Relaxed structures: InAl5N5As

In InAl5N5As, every As atom was replaced by P or Sb. Each began in the structure of InAl5N5As, and the atoms and the lattice relaxed within its symmetry.

InAl5N5As (P3m1), relaxed in PBEsol:
{"group": "P3m1", "cell": {"a": 3.239, "c": 16.903}, "sites": [["Al", "1b", "1/3", "2/3", 0.6983], ["Al", "1b", "1/3", "2/3", 0.9892], ["Al", "1c", "2/3", "1/3", 0.1343], ["Al", "1c", "2/3", "1/3", 0.5531], ["Al", "1c", "2/3", "1/3", 0.8438], ["As", "1b", "1/3", "2/3", 0.4655], ["In", "1b", "1/3", "2/3", 0.3001], ["N", "1b", "1/3", "2/3", 0.1006], ["N", "1b", "1/3", "2/3", 0.8098], ["N", "1c", "2/3", "1/3", 0.2451], ["N", "1c", "2/3", "1/3", 0.665], ["N", "1c", "2/3", "1/3", 0.9552]]}
